Relaxed structures: Ca2RuO4

In Ca2RuO4 at 8 GPa, every Ru atom was replaced by Mo or Ir. Each began in the structure of Ca2RuO4, and the atoms and the lattice relaxed at 8 GPa within its symmetry.

Ca2MoO4 (Cmce), at 8 GPa, relaxed in r2SCAN (VASP):
{"group": "Cmce", "cell": {"a": 12.534, "b": 5.224, "c": 5.228}, "sites": [["Ca", "8d", 0.1555, 0, 0.5], ["Mo", "4a", 0, 0, 0], ["O", "8d", 0.1676, 0, 0], ["O", "8f", 0, 0.1857, 0.314]]}

Ca2MoO4 (Cmce), at 8 GPa, relaxed in PBEsol (GPAW):
{"group": "Cmce", "cell": {"a": 12.412, "b": 5.199, "c": 5.2}, "sites": [["Ca", "8d", 0.1554, 0, 0.5], ["Mo", "4a", 0, 0, 0], ["O", "8d", 0.1678, 0, 0], ["O", "8f", 0, 0.186, 0.3138]]}

Ca2IrO4 (Cmce), at 8 GPa, relaxed in r2SCAN (VASP):
{"group": "Cmce", "cell": {"a": 12.302, "b": 5.258, "c": 5.266}, "sites": [["Ca", "8d", 0.1527, 0, 0.5], ["Ir", "4a", 0, 0, 0], ["O", "8d", 0.1661, 0, 0], ["O", "8f", 0, 0.1743, 0.3254]]}

Ca2IrO4 (Cmce), at 8 GPa, relaxed in PBEsol (GPAW):
{"group": "Cmce", "cell": {"a": 12.2, "b": 5.213, "c": 5.222}, "sites": [["Ca", "8d", 0.153, 0, 0.5], ["Ir", "4a", 0, 0, 0], ["O", "8d", 0.166, 0, 0], ["O", "8f", 0, 0.1745, 0.3252]]}
